Relaxed structures: Mg2Zn2SSe3

The amount of Al in Mg2Zn2SSe3 was varied, by putting it in place of one Zn atom (next to 4 Se) in cells of 32 and 16 atoms. In each cell the atoms and the lattice relaxed.

Al substituting for Zn (next to 4 Se) in Mg2Zn2SSe3 (P3m1), 12.5% Al, spin-polarized, relaxed in r2SCAN (VASP):
{"group": "P3m1", "cell": {"a": 8.172, "c": 13.166}, "sites": [["Al", "1a", 0, 0, 0.4952], ["Mg", "1a", 0, 0, 0.0146], ["Mg", "1c", "2/3", "1/3", 0.751], ["Mg", "3d", 0.0008, 0.5004, 0.0146], ["Mg", "3d", 0.1661, 0.3323, 0.7494], ["S", "1c", "2/3", "1/3", 0.0663], ["S", "3d", 0.1662, 0.3325, 0.0695], ["Se", "1a", 0, 0, 0.3097], ["Se", "1a", 0, 0, 0.8191], ["Se", "1c", "2/3", "1/3", 0.5552], ["Se", "3d", 0.0012, 0.5006, 0.8184], ["Se", "3d", 0.1646, 0.3292, 0.5514], ["Se", "3d", 0.5011, 0.0021, 0.3053], ["Zn", "1c", "2/3", "1/3", 0.2441], ["Zn", "3d", 0.1688, 0.3376, 0.2476], ["Zn", "3d", 0.5027, 0.0054, 0.4921]]}

Al substituting for Zn (next to 4 Se) in Mg2Zn2SSe3 (P3m1), 12.5% Al, spin-polarized, relaxed in PBEsol (VASP):
{"group": "P3m1", "cell": {"a": 8.143, "c": 13.166}, "sites": [["Al", "1a", 0, 0, 0.4945], ["Mg", "1a", 0, 0, 0.0151], ["Mg", "1c", "2/3", "1/3", 0.7506], ["Mg", "3d", 0.001, 0.5005, 0.0157], ["Mg", "3d", 0.1664, 0.3328, 0.7489], ["S", "1c", "2/3", "1/3", 0.0675], ["S", "3d", 0.1662, 0.3323, 0.0707], ["Se", "1a", 0, 0, 0.3083], ["Se", "1a", 0, 0, 0.8195], ["Se", "1c", "2/3", "1/3", 0.5541], ["Se", "3d", 0.0012, 0.5006, 0.8195], ["Se", "3d", 0.1659, 0.3318, 0.5505], ["Se", "3d", 0.501, 0.002, 0.305], ["Zn", "1c", "2/3", "1/3", 0.244], ["Zn", "3d", 0.1685, 0.3371, 0.2478], ["Zn", "3d", 0.503, 0.0061, 0.4908]]}

Al substituting for Zn (next to 4 Se) in Mg2Zn2SSe3 (P3m1), 25% Al, spin-polarized, relaxed in r2SCAN (VASP):
16
Lattice="-2.0573 3.5634 0 4.1147 0 0 0 0 -26.0989" pbc="T T T"
Se 0 2.376 -23.743
Mg 0 0 -22.827
Se 0 0 -20.252
Zn 0 2.376 -19.483
Se 0 2.376 -17.009
Zn 0 0 -16.257
S 0 0 -13.901
Mg 0 2.376 -13.241
Se 0 2.376 -10.639
Mg 0 0 -9.775
Se 0 0 -7.138
Al 0 2.376 -6.497
Se 0 2.376 -4.053
Zn 0 0 -3.263
S 0 0 -0.933
Mg 0 2.376 -0.206

Al substituting for Zn (next to 4 Se) in Mg2Zn2SSe3 (P3m1), 25% Al, spin-polarized, relaxed in PBEsol (VASP):
16
Lattice="-2.0522 3.5546 0 4.1045 0 0 0 0 -26.0387" pbc="T T T"
Se 0 2.37 -23.687
Mg 0 0 -22.762
Se 0 0 -20.184
Zn 0 2.37 -19.434
Se 0 2.37 -16.968
Zn 0 0 -16.23
S 0 0 -13.886
Mg 0 2.37 -13.236
Se 0 2.37 -10.632
Mg 0 0 -9.762
Se 0 0 -7.123
Al 0 2.37 -6.46
Se 0 2.37 -4.021
Zn 0 0 -3.253
S 0 0 -0.934
Mg 0 2.37 -0.21
